Relaxed structures: Lu10CuAu

A uniaxial stress strained Lu10CuAu along [001]. Positive strain is tensile. The atoms and the rest of the lattice relaxed, so that the only stress is the imposed one.

Lu10CuAu (I4/mmm), relaxed in SOGGA (VASP):
{"group": "I4/mmm", "cell": {"a": 4.759, "c": 26.58}, "sites": [["Au", "2a", 0, 0, 0], ["Cu", "2b", 0, 0, 0.5], ["Lu", "4d", 0, 0.5, 0.25], ["Lu", "4e", 0, 0, 0.1606], ["Lu", "4e", 0, 0, 0.3398], ["Lu", "8g", 0, 0.5, 0.0653]]}

Lu10CuAu (I4/mmm), relaxed in r2SCAN+SOC (our DFT code):
{"group": "I4/mmm", "cell": {"a": 4.814, "c": 27.301}, "sites": [["Au", "2a", 0, 0, 0], ["Cu", "2b", 0, 0, 0.5], ["Lu", "4d", 0, 0.5, 0.25], ["Lu", "4e", 0, 0, 0.1605], ["Lu", "4e", 0, 0, 0.3401], ["Lu", "8g", 0, 0.5, 0.0632]]}

Lu10CuAu (I4/mmm), -1.2% uniaxial strain along [001], relaxed in r2SCAN (our DFT code):
{"group": "I4/mmm", "cell": {"a": 4.843, "c": 27.026}, "sites": [["Au", "2a", 0, 0, 0], ["Cu", "2b", 0, 0, 0.5], ["Lu", "4d", 0, 0.5, 0.25], ["Lu", "4e", 0, 0, 0.1607], ["Lu", "4e", 0, 0, 0.3398], ["Lu", "8g", 0, 0.5, 0.0635]]}

Lu10CuAu (I4/mmm), -1.2% uniaxial strain along [001], relaxed in PBEsol (our DFT code):
{"group": "I4/mmm", "cell": {"a": 4.779, "c": 26.21}, "sites": [["Au", "2a", 0, 0, 0], ["Cu", "2b", 0, 0, 0.5], ["Lu", "4d", 0, 0.5, 0.25], ["Lu", "4e", 0, 0, 0.1607], ["Lu", "4e", 0, 0, 0.3398], ["Lu", "8g", 0, 0.5, 0.0658]]}

Lu10CuAu (I4/mmm), -1.2% uniaxial strain along [001], relaxed in SOGGA (VASP):
{"group": "I4/mmm", "cell": {"a": 4.776, "c": 26.256}, "sites": [["Au", "2a", 0, 0, 0], ["Cu", "2b", 0, 0, 0.5], ["Lu", "4d", 0, 0.5, 0.25], ["Lu", "4e", 0, 0, 0.1606], ["Lu", "4e", 0, 0, 0.3399], ["Lu", "8g", 0, 0.5, 0.0656]]}

Lu10CuAu (I4/mmm), -1.2% uniaxial strain along [001], relaxed in HSE06 (our DFT code):
{"group": "I4/mmm", "cell": {"a": 4.91, "c": 27.544}, "sites": [["Au", "2a", 0, 0, 0], ["Cu", "2b", 0, 0, 0.5], ["Lu", "4d", 0, 0.5, 0.25], ["Lu", "4e", 0, 0, 0.1605], ["Lu", "4e", 0, 0, 0.34], ["Lu", "8g", 0, 0.5, 0.0628]]}

Lu10CuAu (I4/mmm), +1.2% uniaxial strain along [001], relaxed in r2SCAN (our DFT code):
{"group": "I4/mmm", "cell": {"a": 4.811, "c": 27.683}, "sites": [["Au", "2a", 0, 0, 0], ["Cu", "2b", 0, 0, 0.5], ["Lu", "4d", 0, 0.5, 0.25], ["Lu", "4e", 0, 0, 0.1604], ["Lu", "4e", 0, 0, 0.3401], ["Lu", "8g", 0, 0.5, 0.063]]}

Lu10CuAu (I4/mmm), +1.2% uniaxial strain along [001], relaxed in PBEsol (our DFT code):
{"group": "I4/mmm", "cell": {"a": 4.746, "c": 26.847}, "sites": [["Au", "2a", 0, 0, 0], ["Cu", "2b", 0, 0, 0.5], ["Lu", "4d", 0, 0.5, 0.25], ["Lu", "4e", 0, 0, 0.1607], ["Lu", "4e", 0, 0, 0.3397], ["Lu", "8g", 0, 0.5, 0.0654]]}

Lu10CuAu (I4/mmm), +1.2% uniaxial strain along [001], relaxed in SOGGA (VASP):
{"group": "I4/mmm", "cell": {"a": 4.744, "c": 26.894}, "sites": [["Au", "2a", 0, 0, 0], ["Cu", "2b", 0, 0, 0.5], ["Lu", "4d", 0, 0.5, 0.25], ["Lu", "4e", 0, 0, 0.1606], ["Lu", "4e", 0, 0, 0.3397], ["Lu", "8g", 0, 0.5, 0.0651]]}

Lu10CuAu (I4/mmm), +1.2% uniaxial strain along [001], relaxed in HSE06 (our DFT code):
{"group": "I4/mmm", "cell": {"a": 4.879, "c": 28.213}, "sites": [["Au", "2a", 0, 0, 0], ["Cu", "2b", 0, 0, 0.5], ["Lu", "4d", 0, 0.5, 0.25], ["Lu", "4e", 0, 0, 0.1596], ["Lu", "4e", 0, 0, 0.3409], ["Lu", "8g", 0, 0.5, 0.0622]]}

Lu10CuAu (I4/mmm), +2.4% uniaxial strain along [001], relaxed in r2SCAN (our DFT code):
{"group": "I4/mmm", "cell": {"a": 4.796, "c": 28.011}, "sites": [["Au", "2a", 0, 0, 0], ["Cu", "2b", 0, 0, 0.5], ["Lu", "4d", 0, 0.5, 0.25], ["Lu", "4e", 0, 0, 0.1602], ["Lu", "4e", 0, 0, 0.3404], ["Lu", "8g", 0, 0.5, 0.0628]]}

Lu10CuAu (I4/mmm), +2.4% uniaxial strain along [001], relaxed in PBEsol (our DFT code):
{"group": "I4/mmm", "cell": {"a": 4.731, "c": 27.165}, "sites": [["Au", "2a", 0, 0, 0], ["Cu", "2b", 0, 0, 0.5], ["Lu", "4d", 0, 0.5, 0.25], ["Lu", "4e", 0, 0, 0.1607], ["Lu", "4e", 0, 0, 0.3397], ["Lu", "8g", 0, 0.5, 0.0651]]}

Lu10CuAu (I4/mmm), +2.4% uniaxial strain along [001], relaxed in SOGGA (VASP):
{"group": "I4/mmm", "cell": {"a": 4.729, "c": 27.213}, "sites": [["Au", "2a", 0, 0, 0], ["Cu", "2b", 0, 0, 0.5], ["Lu", "4d", 0, 0.5, 0.25], ["Lu", "4e", 0, 0, 0.1606], ["Lu", "4e", 0, 0, 0.3397], ["Lu", "8g", 0, 0.5, 0.0648]]}

Lu10CuAu (I4/mmm), +2.4% uniaxial strain along [001], relaxed in r2SCAN+SOC (our DFT code):
{"group": "I4/mmm", "cell": {"a": 4.783, "c": 27.958}, "sites": [["Au", "2a", 0, 0, 0], ["Cu", "2b", 0, 0, 0.5], ["Lu", "4d", 0, 0.5, 0.25], ["Lu", "4e", 0, 0, 0.1601], ["Lu", "4e", 0, 0, 0.3406], ["Lu", "8g", 0, 0.5, 0.0627]]}

Lu10CuAu (I4/mmm), +2.4% uniaxial strain along [001], relaxed in HSE06 (our DFT code):
{"group": "I4/mmm", "cell": {"a": 4.864, "c": 28.548}, "sites": [["Au", "2a", 0, 0, 0], ["Cu", "2b", 0, 0, 0.5], ["Lu", "4d", 0, 0.5, 0.25], ["Lu", "4e", 0, 0, 0.159], ["Lu", "4e", 0, 0, 0.3416], ["Lu", "8g", 0, 0.5, 0.0618]]}

Lu10CuAu (I4/mmm), +2.4% uniaxial strain along [001], other dimensions held, relaxed in r2SCAN (our DFT code):
{"group": "I4/mmm", "cell": {"a": 4.826, "c": 28.011}, "sites": [["Au", "2a", 0, 0, 0], ["Cu", "2b", 0, 0, 0.5], ["Lu", "4d", 0, 0.5, 0.25], ["Lu", "4e", 0, 0, 0.1601], ["Lu", "4e", 0, 0, 0.3404], ["Lu", "8g", 0, 0.5, 0.0626]]}

Lu10CuAu (I4/mmm), +2.4% uniaxial strain along [001], other dimensions held, relaxed in PBEsol (our DFT code):
{"group": "I4/mmm", "cell": {"a": 4.762, "c": 27.165}, "sites": [["Au", "2a", 0, 0, 0], ["Cu", "2b", 0, 0, 0.5], ["Lu", "4d", 0, 0.5, 0.25], ["Lu", "4e", 0, 0, 0.1607], ["Lu", "4e", 0, 0, 0.3397], ["Lu", "8g", 0, 0.5, 0.0648]]}

Lu10CuAu (I4/mmm), +2.4% uniaxial strain along [001], other dimensions held, relaxed in SOGGA (VASP):
{"group": "I4/mmm", "cell": {"a": 4.759, "c": 27.213}, "sites": [["Au", "2a", 0, 0, 0], ["Cu", "2b", 0, 0, 0.5], ["Lu", "4d", 0, 0.5, 0.25], ["Lu", "4e", 0, 0, 0.1606], ["Lu", "4e", 0, 0, 0.3398], ["Lu", "8g", 0, 0.5, 0.0645]]}

Lu10CuAu (I4/mmm), +2.4% uniaxial strain along [001], other dimensions held, relaxed in HSE06 (our DFT code):
{"group": "I4/mmm", "cell": {"a": 4.894, "c": 28.548}, "sites": [["Au", "2a", 0, 0, 0], ["Cu", "2b", 0, 0, 0.5], ["Lu", "4d", 0, 0.5, 0.25], ["Lu", "4e", 0, 0, 0.1589], ["Lu", "4e", 0, 0, 0.3416], ["Lu", "8g", 0, 0.5, 0.0616]]}
